Relaxed structures: WB

A uniaxial stress strained WB along [010]. Positive strain is tensile. The atoms and the rest of the lattice relaxed, so that the only stress is the imposed one.

WB (Cmcm), relaxed in r2SCAN-L (VASP):
{"group": "Cmcm", "cell": {"a": 3.178, "b": 8.485, "c": 3.099}, "sites": [["B", "4c", 0, 0.439, 0.75], ["W", "4c", 0, 0.1448, 0.75]]}

WB (Cmcm), relaxed in HISS (our DFT code):
{"group": "Cmcm", "cell": {"a": 3.146, "b": 8.367, "c": 3.091}, "sites": [["B", "4c", 0, 0.4383, 0.75], ["W", "4c", 0, 0.1447, 0.75]]}

WB (Cmcm), relaxed in optB88-vdW (CP2K):
{"group": "Cmcm", "cell": {"a": 3.185, "b": 8.504, "c": 3.095}, "sites": [["B", "4c", 0, 0.4391, 0.75], ["W", "4c", 0, 0.1451, 0.75]]}

WB (Cmcm), -2.4% uniaxial strain along [010], relaxed in r2SCAN (our DFT code):
{"group": "Cmcm", "cell": {"a": 3.188, "b": 8.255, "c": 3.117}, "sites": [["B", "4c", 0, 0.4376, 0.75], ["W", "4c", 0, 0.1446, 0.75]]}

WB (Cmcm), -2.4% uniaxial strain along [010], relaxed in PBEsol (our DFT code):
{"group": "Cmcm", "cell": {"a": 3.18, "b": 8.244, "c": 3.105}, "sites": [["B", "4c", 0, 0.4375, 0.75], ["W", "4c", 0, 0.1448, 0.75]]}

WB (Cmcm), -2.4% uniaxial strain along [010], relaxed in r2SCAN-L (VASP):
{"group": "Cmcm", "cell": {"a": 3.205, "b": 8.281, "c": 3.122}, "sites": [["B", "4c", 0, 0.4377, 0.75], ["W", "4c", 0, 0.1447, 0.75]]}

WB (Cmcm), -2.4% uniaxial strain along [010], relaxed in HSE06 (our DFT code):
{"group": "Cmcm", "cell": {"a": 3.18, "b": 8.214, "c": 3.12}, "sites": [["B", "4c", 0, 0.4374, 0.75], ["W", "4c", 0, 0.1444, 0.75]]}

WB (Cmcm), -2.4% uniaxial strain along [010], relaxed in HISS (our DFT code):
{"group": "Cmcm", "cell": {"a": 3.172, "b": 8.166, "c": 3.112}, "sites": [["B", "4c", 0, 0.4373, 0.75], ["W", "4c", 0, 0.1444, 0.75]]}

WB (Cmcm), -1.2% uniaxial strain along [010], relaxed in r2SCAN (our DFT code):
{"group": "Cmcm", "cell": {"a": 3.175, "b": 8.356, "c": 3.106}, "sites": [["B", "4c", 0, 0.4381, 0.75], ["W", "4c", 0, 0.1446, 0.75]]}

WB (Cmcm), -1.2% uniaxial strain along [010], relaxed in PBEsol (our DFT code):
{"group": "Cmcm", "cell": {"a": 3.167, "b": 8.346, "c": 3.093}, "sites": [["B", "4c", 0, 0.4381, 0.75], ["W", "4c", 0, 0.1448, 0.75]]}

WB (Cmcm), -1.2% uniaxial strain along [010], relaxed in r2SCAN-L (VASP):
{"group": "Cmcm", "cell": {"a": 3.191, "b": 8.383, "c": 3.111}, "sites": [["B", "4c", 0, 0.4383, 0.75], ["W", "4c", 0, 0.1448, 0.75]]}

WB (Cmcm), -1.2% uniaxial strain along [010], relaxed in HSE06 (our DFT code):
{"group": "Cmcm", "cell": {"a": 3.167, "b": 8.315, "c": 3.109}, "sites": [["B", "4c", 0, 0.4379, 0.75], ["W", "4c", 0, 0.1446, 0.75]]}

WB (Cmcm), -1.2% uniaxial strain along [010], relaxed in HISS (our DFT code):
{"group": "Cmcm", "cell": {"a": 3.158, "b": 8.267, "c": 3.102}, "sites": [["B", "4c", 0, 0.4378, 0.75], ["W", "4c", 0, 0.1445, 0.75]]}

WB (Cmcm), +1.2% uniaxial strain along [010], relaxed in r2SCAN (our DFT code):
{"group": "Cmcm", "cell": {"a": 3.15, "b": 8.559, "c": 3.082}, "sites": [["B", "4c", 0, 0.4394, 0.75], ["W", "4c", 0, 0.1445, 0.75]]}

WB (Cmcm), +1.2% uniaxial strain along [010], relaxed in PBEsol (our DFT code):
{"group": "Cmcm", "cell": {"a": 3.141, "b": 8.548, "c": 3.07}, "sites": [["B", "4c", 0, 0.4393, 0.75], ["W", "4c", 0, 0.1446, 0.75]]}

WB (Cmcm), +1.2% uniaxial strain along [010], relaxed in r2SCAN-L (VASP):
{"group": "Cmcm", "cell": {"a": 3.165, "b": 8.587, "c": 3.086}, "sites": [["B", "4c", 0, 0.4397, 0.75], ["W", "4c", 0, 0.1447, 0.75]]}

WB (Cmcm), +1.2% uniaxial strain along [010], relaxed in HSE06 (our DFT code):
{"group": "Cmcm", "cell": {"a": 3.141, "b": 8.517, "c": 3.084}, "sites": [["B", "4c", 0, 0.4392, 0.75], ["W", "4c", 0, 0.1448, 0.75]]}

WB (Cmcm), +1.2% uniaxial strain along [010], relaxed in HISS (our DFT code):
{"group": "Cmcm", "cell": {"a": 3.133, "b": 8.468, "c": 3.079}, "sites": [["B", "4c", 0, 0.439, 0.75], ["W", "4c", 0, 0.1448, 0.75]]}

WB (Cmcm), +2.4% uniaxial strain along [010], relaxed in r2SCAN (our DFT code):
{"group": "Cmcm", "cell": {"a": 3.139, "b": 8.661, "c": 3.068}, "sites": [["B", "4c", 0, 0.4401, 0.75], ["W", "4c", 0, 0.1444, 0.75]]}

WB (Cmcm), +2.4% uniaxial strain along [010], relaxed in PBEsol (our DFT code):
{"group": "Cmcm", "cell": {"a": 3.129, "b": 8.65, "c": 3.057}, "sites": [["B", "4c", 0, 0.4401, 0.75], ["W", "4c", 0, 0.1445, 0.75]]}

WB (Cmcm), +2.4% uniaxial strain along [010], relaxed in r2SCAN-L (VASP):
{"group": "Cmcm", "cell": {"a": 3.153, "b": 8.689, "c": 3.072}, "sites": [["B", "4c", 0, 0.4404, 0.75], ["W", "4c", 0, 0.1445, 0.75]]}

WB (Cmcm), +2.4% uniaxial strain along [010], relaxed in HSE06 (our DFT code):
{"group": "Cmcm", "cell": {"a": 3.131, "b": 8.618, "c": 3.07}, "sites": [["B", "4c", 0, 0.4398, 0.75], ["W", "4c", 0, 0.1448, 0.75]]}

WB (Cmcm), +2.4% uniaxial strain along [010], relaxed in HISS (our DFT code):
{"group": "Cmcm", "cell": {"a": 3.122, "b": 8.568, "c": 3.066}, "sites": [["B", "4c", 0, 0.4397, 0.75], ["W", "4c", 0, 0.1448, 0.75]]}

WB (Cmcm), +2.4% uniaxial strain along [010], relaxed in optB88-vdW (CP2K):
{"group": "Cmcm", "cell": {"a": 3.159, "b": 8.708, "c": 3.07}, "sites": [["B", "4c", 0, 0.4406, 0.75], ["W", "4c", 0, 0.1448, 0.75]]}

WB (Cmcm), +2.4% uniaxial strain along [010], other dimensions held, relaxed in r2SCAN (our DFT code):
{"group": "Cmcm", "cell": {"a": 3.162, "b": 8.661, "c": 3.095}, "sites": [["B", "4c", 0, 0.4399, 0.75], ["W", "4c", 0, 0.1442, 0.75]]}

WB (Cmcm), +2.4% uniaxial strain along [010], other dimensions held, relaxed in PBEsol (our DFT code):
{"group": "Cmcm", "cell": {"a": 3.154, "b": 8.65, "c": 3.081}, "sites": [["B", "4c", 0, 0.4398, 0.75], ["W", "4c", 0, 0.1443, 0.75]]}

WB (Cmcm), +2.4% uniaxial strain along [010], other dimensions held, relaxed in r2SCAN-L (VASP):
{"group": "Cmcm", "cell": {"a": 3.178, "b": 8.689, "c": 3.098}, "sites": [["B", "4c", 0, 0.4401, 0.75], ["W", "4c", 0, 0.1444, 0.75]]}

WB (Cmcm), +2.4% uniaxial strain along [010], other dimensions held, relaxed in HSE06 (our DFT code):
{"group": "Cmcm", "cell": {"a": 3.153, "b": 8.618, "c": 3.097}, "sites": [["B", "4c", 0, 0.4396, 0.75], ["W", "4c", 0, 0.1445, 0.75]]}

WB (Cmcm), +2.4% uniaxial strain along [010], other dimensions held, relaxed in HISS (our DFT code):
{"group": "Cmcm", "cell": {"a": 3.146, "b": 8.568, "c": 3.091}, "sites": [["B", "4c", 0, 0.4394, 0.75], ["W", "4c", 0, 0.1446, 0.75]]}
